Relaxed structures: CoPd

The amount of Li in CoPd was varied, by putting it in place of one Pd atom (site 3 of 6) in cells of 36 and 12 atoms. In each cell the atoms and the lattice relaxed.

CoPd (P3m1), spin-polarized, relaxed in PBEsol:
{"group": "P3m1", "cell": {"a": 2.639, "c": 25.302}, "sites": [["Co", "1a", 0, 0, 0.1669], ["Co", "1a", 0, 0, 0.6639], ["Co", "1a", 0, 0, 0.9971], ["Co", "1c", "2/3", "1/3", 0.2401], ["Co", "1c", "2/3", "1/3", 0.5907], ["Co", "1c", "2/3", "1/3", 0.924], ["Pd", "1a", 0, 0, 0.3225], ["Pd", "1a", 0, 0, 0.5083], ["Pd", "1a", 0, 0, 0.8413], ["Pd", "1b", "1/3", "2/3", 0.082], ["Pd", "1b", "1/3", "2/3", 0.4154], ["Pd", "1b", "1/3", "2/3", 0.7479]]}

Li substituting for Pd (site 3 of 6) in CoPd (P3m1), 5.56% Li, spin-polarized, relaxed in PBEsol:
{"group": "P31m", "cell": {"a": 4.559, "c": 25.258}, "sites": [["Co", "3c", 0, 0.3333, 0.241], ["Co", "3c", 0, 0.3333, 0.9241], ["Co", "3c", 0, 0.3334, 0.5897], ["Co", "3c", 0, 0.6667, 0.9974], ["Co", "3c", 0, 0.6674, 0.1678], ["Co", "3c", 0, 0.6677, 0.663], ["Li", "1a", 0, 0, 0.4154], ["Pd", "1a", 0, 0, 0.0825], ["Pd", "1a", 0, 0, 0.7475], ["Pd", "2b", "1/3", "2/3", 0.0826], ["Pd", "2b", "1/3", "2/3", 0.4154], ["Pd", "2b", "1/3", "2/3", 0.7473], ["Pd", "3c", 0, 0.6658, 0.5064], ["Pd", "3c", 0, 0.6658, 0.3243], ["Pd", "3c", 0, 0.6667, 0.8411]]}

Li substituting for Pd (site 3 of 6) in CoPd (P3m1), 16.7% Li, spin-polarized, relaxed in PBEsol:
12
Lattice="2.6279 0 0 -1.3139 2.2758 0 0 0 25.0533" pbc="T T T"
Pd 0 1.517 2.107
Co 0 0 4.262
Co 1.314 0.759 6.106
Pd 0 0 8.253
Li 0 1.517 10.405
Pd 0 0 12.56
Co 1.314 0.759 14.706
Co 0 0 16.552
Pd 0 1.517 18.685
Pd 0 0 21.053
Co 1.314 0.759 23.152
Co 0 0 25.005

Li substituting for Pd (site 3 of 6) in CoPd (P3m1), 16.7% Li, spin-polarized, relaxed in r2SCAN:
12
Lattice="2.658 0 0 -1.329 2.3019 0 0 0 25.1423" pbc="T T T"
Pd 0 1.535 2.132
Co 0 0 4.292
Co 1.329 0.767 6.14
Pd 0 0 8.296
Li 0 1.535 10.437
Pd 0 0 12.58
Co 1.329 0.767 14.735
Co 0 0 16.593
Pd 0 1.535 18.731
Pd 0 0 21.129
Co 1.329 0.767 23.24
Co 0 0 25.119

Li substituting for Pd (site 3 of 6) in CoPd (P3m1), 16.7% Li, spin-polarized, relaxed in HSE06 (doubtful: the cells may be in different spin or electronic states, so their differences needn't come from the stated change):
12
Lattice="2.7602 0 0 -1.3801 2.3904 0 0 0 24.9908" pbc="T T T"
Pd 0 1.594 2.134
Co 0 0 4.268
Co 1.38 0.797 6.181
Pd 0 0 8.293
Li 0 1.594 10.392
Pd 0 0 12.474
Co 1.38 0.797 14.594
Co 0 0 16.489
Pd 0 1.594 18.617
Pd 0 0 20.97
Co 1.38 0.797 23.043
Co 0 0 24.985
